SrCdF4 (Cmcm)

This crystal was built from SrMgF4 (Cmcm) by replacing Mg by Hg, then replacing Hg by Ca, then replacing Ca by Cd.

The geometry is from r2SCAN (VASP, 520 eV cutoff) under symmetry constraints. Single-point runs followed with the hybrid HSE06 (VASP). Values from PBEsol (Quantum ESPRESSO) and the machine-learned potential PET-OMat-S follow a separate relaxation.

Computing times, on virtual CPUs of a shared Intel Xeon server
Method | k-points | One run
r2SCAN (VASP) | 8×8×6 | not given
r2SCAN (GPAW) | 8×8×6 | 23 min on 8 CPUs
PBEsol (Quantum ESPRESSO) | 8×8×6 | not given
HSE06 (VASP) | 4×4×3 | not given
HSE06+BSE (VASP) | 5×5×4 | not given
PET-OMat-S | n/a | under 1 s on 1 CPU
One run is the wall time to compute the 12-atom cell from scratch, at fixed geometry with those k-points, plus any analysis of its bands, orbitals and charges, which differs between methods. The time of a method with +BSE in its name includes its semilocal bands and screening, but not the run whose gap it borrows.

A machine-learned potential finds that this structure, once disturbed, distorts and gains at least 103 meV per atom.

data_SrCdF4
_symmetry_space_group_name_H-M 'Cmcm'
_symmetry_Int_Tables_number 63
_cell_length_a 4.209
_cell_length_b 17.021
_cell_length_c 5.821
_cell_angle_alpha 90
_cell_angle_beta 90
_cell_angle_gamma 90
loop_
_atom_site_label
_atom_site_fract_x
_atom_site_fract_y
_atom_site_fract_z
F1 0 0 0
F2 0 0.3662 0.25
F3 0 0.1924 0.0175
Cd1 0 0.0921 0.75
Sr1 0 0.6944 0.25

Sr has 6 F at 2.48 to 2.50 Å; Cd has 6 F at 2.14 to 2.31 Å.

At 0 K, PET-OMat-S finds it unstable, with imaginary vibration at the zone centre (down to 86i cm⁻¹).

Property | Method and value
Band gap (eV) | r2SCAN gives 4.26, HSE06 gives 5.60, PBEsol gives 3.57
Formation energy (eV/atom) | r2SCAN gives −3.231, PBEsol gives −2.936
Volume per atom (Å³) | r2SCAN gives 17.38, PBEsol gives 17.26, PET-OMat-S gives 18.21
Harmonic-mean electron mass (m_e) | r2SCAN gives 0.568

In r2SCAN the gap is direct; the valence edge is mainly F p and Cd d; the conduction edge is mainly Cd s and F s. Excitons were added by the Bethe-Salpeter equation (HSE06+BSE, in VASP), on PBEsol bands moved rigidly to the gap of HSE06. In tests, such excitons' binding energies lay up to 35% above those of published calculations. The ions are held still. In a polar crystal their screening weakens the real binding, at times severalfold if it is well under 1 eV. The equation's k-mesh and limited bands can put its refractive index 5% off, or 10% near the absorption edge. HSE06's gap is often 1 to 3 eV too narrow in a wide-gap crystal, and about 1 eV in a thin film, which puts the excitons too low by as much, and an index up to 15% too high. In HSE06+BSE, the lowest direct exciton's binding energy is 1.36 eV, the lowest bright exciton's energy is 4.24 eV and the mean refractive index at 589 nm is 1.54. The binding energy counts from the smallest direct gap, and that exciton is bright.

A sample of this composition has been made, with a cell that fits Fm-3m (Novikov et al., 2020).